Relaxed structures: ZrTiO4

In ZrTiO4, every Ti atom was replaced by Si or Hf. Each began in the structure of ZrTiO4, and the atoms and the lattice relaxed within its symmetry.

ZrSiO4 (P2/c), unstable to distortion according to a learned potential, relaxed in PBE:
{"group": "P2/c", "cell": {"a": 5.317, "b": 5.379, "c": 5.431, "beta": 117.28}, "sites": [["O", "4g", 0.2342, 0.3516, 0.6835], ["O", "4g", 0.3135, 0.1045, 0.3427], ["Si", "2f", 0.5, 0.1193, 0.75], ["Zr", "2e", 0, 0.3585, 0.25]]}

ZrHfO4 (P2/c), relaxed in PBE:
{"group": "P2/c", "cell": {"a": 5.692, "b": 5.693, "c": 6.06, "beta": 118.0}, "sites": [["Hf", "2f", 0.5, 0.1249, 0.75], ["O", "4g", 0.2024, 0.3744, 0.6539], ["O", "4g", 0.2994, 0.1243, 0.3481], ["Zr", "2e", 0, 0.3748, 0.25]]}

ZrHfO4 (P2/c), held on the lattice of ZrTiO4, relaxed in PBE:
{"group": "P2/c", "cell": {"a": 5.516, "b": 5.532, "c": 5.829, "beta": 117.81}, "sites": [["Hf", "2f", 0.5, 0.1268, 0.75], ["O", "4g", 0.2147, 0.3869, 0.6591], ["O", "4g", 0.2866, 0.1117, 0.3431], ["Zr", "2e", 0, 0.3728, 0.25]]}
